Crystal record: CsInI3 (R-3)

CsInI3 was built from CsInBr3 (R-3) by replacing Br by I.

Method
Structure relaxed by PBEsol in the program GPAW. Relaxed separately: the machine-learned potential SevenNet-l3i5 and r2SCAN (VASP).

Computing times, on virtual CPUs of a shared Intel Xeon server
Method | k-points | One run
PBEsol (GPAW) | 4×4×4 | 3.9 min on 2 CPUs
r2SCAN (VASP) | 4×4×4 | not given
TASK (VASP) | 4×4×4 | not given
HSE06 (VASP) | 2×2×2 | not given
SevenNet-l3i5 | n/a | under 1 s on 1 CPU
One run is the wall time to compute the 10-atom cell from scratch, at fixed geometry with those k-points, plus any analysis of its bands, orbitals and charges, which differs between methods.

The relaxed crystal lies within 0.1 Å of the higher symmetry R-3c. In a test of crystals so near a higher symmetry, about one in twenty had stopped over 1 meV per atom short of its minimum. The formation energy's elemental references include the I2 molecule.

Properties
Property | Method and value
Formation energy (eV/atom) | PBEsol gives −1.130, SevenNet-l3i5 gives −1.060, r2SCAN gives −1.240
Volume per atom (Å³) | PBEsol gives 43.54, SevenNet-l3i5 gives 49.22, r2SCAN gives 45.68
Bulk modulus (GPa) | SevenNet-l3i5 gives 9
Highest TO phonon at Γ (cm⁻¹) | SevenNet-l3i5 gives 105, r2SCAN gives 111

It has no band gap in PBEsol. The hybrid r2SCANh in the program VASP has no result, as it ends with partly filled bands, in which exact exchange at long range can trap a run.

Stability
At 0 K, r2SCAN finds a vibration that is very soft or unstable.

Structure
data_CsInI3
_symmetry_space_group_name_H-M 'R-3'
_symmetry_Int_Tables_number 148
_cell_length_a 8.522
_cell_length_b 8.522
_cell_length_c 20.768
_cell_angle_alpha 90
_cell_angle_beta 90
_cell_angle_gamma 120
loop_
_atom_site_label
_atom_site_fract_x
_atom_site_fract_y
_atom_site_fract_z
I1 0.1395 0.3312 0.0829
In1 0 0 0
In2 0 0 0.5
Cs1 0 0 0.2499

In has 6 I at 3.00 to 3.03 Å.